Crystal record: TaNb2W2Mo (Cmmm)

The starting structure is that of NbW (Cmmm), with 1/3 of the W replaced by Mo and 1/3 of the Nb replaced by Ta in one ordered arrangement.

How was it computed?
We optimised the atoms and lattice with plane-wave r2SCAN in our DFT code, keeping the symmetry. We then ran RPA@r2SCAN (VASP) on the result. For comparison we relaxed it with PBEsol (our DFT code) and the machine-learned potential MACE-MPA-0.

Computing times, on virtual CPUs of a shared AMD EPYC server
Method | k-points | One run
r2SCAN (our DFT code) | 14×14×3 | 60 s on 1 CPU
r2SCAN (VASP) | 14×14×3 | not given
PBEsol (our DFT code) | 14×14×3 | 37 s on 1 CPU
r2SCAN (our DFT code, second run) | 14×14×3 | 61 s on 2 CPUs
HSE06 (our DFT code) | 11×11×3 | 47 s on 4 CPUs
RPA@r2SCAN (VASP) | n/a | not given
MACE-MPA-0 | n/a | under 1 s on 1 CPU
One run is the wall time to compute the 6-atom cell from scratch, at fixed geometry with those k-points, plus any analysis of its bands, orbitals and charges, which differs between methods. The RPA's time for a cell covers about twenty starts of its program, on the primitive cell and several k-meshes, which count as one run.

The RPA's numerical error is about 5 meV per atom in a crystal with a clear gap and 15 in one without, or at times three times that, so it doesn't resolve smaller differences. The density of states is a broadened average over interpolated bands, and can be 20% or more from the value at the Fermi level itself.

What does the calculation predict?
Formation energy (eV/atom): r2SCAN gives −0.060, PBEsol gives −0.068, RPA@r2SCAN gives −0.056, MACE-MPA-0 gives −0.071
Volume per atom (Å³): r2SCAN gives 16.72, PBEsol gives 16.39, MACE-MPA-0 gives 16.93
Bulk modulus (GPa): PBEsol gives 249, MACE-MPA-0 gives 277
Density of states at E_F (states/eV per atom): r2SCAN gives 0.68, PBEsol gives 0.66
Shear modulus (GPa): PBEsol gives 89, MACE-MPA-0 gives 87
Debye temperature from elasticity (K): PBEsol gives 331, MACE-MPA-0 gives 331
Highest phonon at Γ (cm⁻¹): r2SCAN gives 235, PBEsol gives 241, MACE-MPA-0 gives 224

It has no band gap in r2SCAN. It has none in HSE06 either.

What is known of its stability?
At 0 K, r2SCAN finds no imaginary vibration at the zone centre.

Where are the atoms?
The crystal is orthorhombic, Cmmm (No. 65), with a = 3.225 Å, b = 4.588 Å, c = 13.566 Å. Its sites are Nb 4k (0, 0, 0.1658); Mo 2b (0, 1/2, 0); Ta 2d (0, 0, 1/2); W 4l (0, 1/2, 0.3334).